Relaxed structures: Rb2TiBr4I2

In Rb2TiBr4I2, every Ti atom was replaced by V or Hf. Each began in the structure of Rb2TiBr4I2, and the atoms and the lattice relaxed within its symmetry.

Rb2TiBr4I2 (C2/m), relaxed in PBEsol (our DFT code):
{"group": "C2/m", "cell": {"a": 13.23, "b": 7.501, "c": 7.551, "beta": 124.54}, "sites": [["Br", "8j", 0.0136, 0.2344, 0.7812], ["I", "4i", 0.2469, 0.5, 0.7168], ["Rb", "4i", 0.2495, 0.5, 0.2302], ["Ti", "2a", 0, 0, 0]]}

Rb2TiBr4I2 (C2/m), relaxed in AM05 (VASP):
{"group": "C2/m", "cell": {"a": 13.555, "b": 7.71, "c": 7.826, "beta": 123.57}, "sites": [["Br", "8j", 0.0224, 0.2286, 0.7985], ["I", "4i", 0.2435, 0, 0.2851], ["Rb", "4i", 0.2451, 0.5, 0.2201], ["Ti", "2a", 0, 0, 0]]}

Rb2TiBr4I2 (C2/m), relaxed in CAM-B3LYP (our DFT code):
{"group": "C2/m", "cell": {"a": 13.667, "b": 7.736, "c": 7.849, "beta": 123.66}, "sites": [["Br", "8j", 0.0228, 0.2282, 0.7993], ["I", "4i", 0.2426, 0, 0.2862], ["Rb", "4i", 0.2461, 0.5, 0.2202], ["Ti", "2a", 0, 0, 0]]}

Rb2TiBr4I2 (C2/m), relaxed in HSE06 (our DFT code):
{"group": "C2/m", "cell": {"a": 13.615, "b": 7.72, "c": 7.795, "beta": 123.94}, "sites": [["Br", "8j", 0.0187, 0.2282, 0.7936], ["I", "4i", 0.2445, 0, 0.2814], ["Rb", "4i", 0.2471, 0.5, 0.2245], ["Ti", "2a", 0, 0, 0]]}

Rb2VBr4I2 (C2/m), spin-polarized, relaxed in r2SCAN (our DFT code):
{"group": "C2/m", "cell": {"a": 13.455, "b": 7.577, "c": 7.602, "beta": 124.37}, "sites": [["Br", "8j", 0.004, 0.2297, 0.7735], ["I", "4i", 0.2491, 0, 0.2583], ["Rb", "4i", 0.2482, 0, 0.7544], ["V", "2a", 0, 0, 0]]}

Rb2HfBr4I2 (C2/m), relaxed in AM05 (VASP):
{"group": "C2/m", "cell": {"a": 13.768, "b": 7.818, "c": 8.096, "beta": 122.56}, "sites": [["Br", "8j", 0.0375, 0.2343, 0.8141], ["Hf", "2a", 0, 0, 0], ["I", "4i", 0.239, 0, 0.3024], ["Rb", "4i", 0.2429, 0.5, 0.2139]]}

Rb2HfBr4I2 (C2/m), relaxed in CAM-B3LYP (our DFT code):
{"group": "C2/m", "cell": {"a": 13.913, "b": 7.843, "c": 8.109, "beta": 123.36}, "sites": [["Br", "8j", 0.0369, 0.2354, 0.8126], ["Hf", "2a", 0, 0, 0], ["I", "4i", 0.2417, 0, 0.3085], ["Rb", "4i", 0.2468, 0.5, 0.2161]]}

Rb2HfBr4I2 (C2/m), relaxed in HSE06 (our DFT code):
{"group": "C2/m", "cell": {"a": 13.85, "b": 7.82, "c": 8.001, "beta": 123.63}, "sites": [["Br", "8j", 0.0313, 0.2354, 0.8036], ["Hf", "2a", 0, 0, 0], ["I", "4i", 0.2443, 0, 0.3032], ["Rb", "4i", 0.2469, 0.5, 0.2168]]}

Rb2HfBr4I2 (C2/m), held on the lattice of Rb2TiBr4I2, relaxed in PBEsol (our DFT code):
{"group": "C2/m", "cell": {"a": 13.234, "b": 7.502, "c": 7.546, "beta": 124.51}, "sites": [["Br", "8j", 0.021, 0.2434, 0.78], ["Hf", "2a", 0, 0, 0], ["I", "4i", 0.2424, 0.5, 0.6969], ["Rb", "4i", 0.2499, 0, 0.7759]]}

Rb2HfBr4I2 (C2/m), held on the lattice of Rb2TiBr4I2, relaxed in r2SCAN (our DFT code):
{"group": "C2/m", "cell": {"a": 13.481, "b": 7.632, "c": 7.675, "beta": 124.38}, "sites": [["Br", "8j", 0.0211, 0.2407, 0.7828], ["Hf", "2a", 0, 0, 0], ["I", "4i", 0.2454, 0.5, 0.7004], ["Rb", "4i", 0.2497, 0.5, 0.2237]]}

Rb2HfBr4I2 (C2/m), held on the lattice of Rb2TiBr4I2, relaxed in HSE06 (our DFT code):
{"group": "C2/m", "cell": {"a": 13.609, "b": 7.72, "c": 7.795, "beta": 123.86}, "sites": [["Br", "8j", 0.0254, 0.238, 0.7912], ["Hf", "2a", 0, 0, 0], ["I", "4i", 0.2499, 0.5, 0.6998], ["Rb", "4i", 0.2477, 0.5, 0.2202]]}
